Relaxed structures: KLaTi2O6

In KLaTi2O6, every La atom was replaced by Sc or Bi. Each began in the structure of KLaTi2O6, and the atoms and the lattice relaxed within its symmetry.

KBiTi2O6 (Amm2), unstable to distortion according to a learned potential, relaxed in PBE (Quantum ESPRESSO):
{"group": "Amm2", "cell": {"a": 7.809, "b": 5.613, "c": 5.812}, "sites": [["Bi", "2b", 0.5, 0, 0.0803], ["K", "2a", 0, 0, 0.0059], ["O", "2a", 0, 0, 0.4918], ["O", "2b", 0.5, 0, 0.4572], ["O", "8f", 0.267, 0.2466, 0.2205], ["Ti", "4c", 0.2426, 0, 0.5214]]}
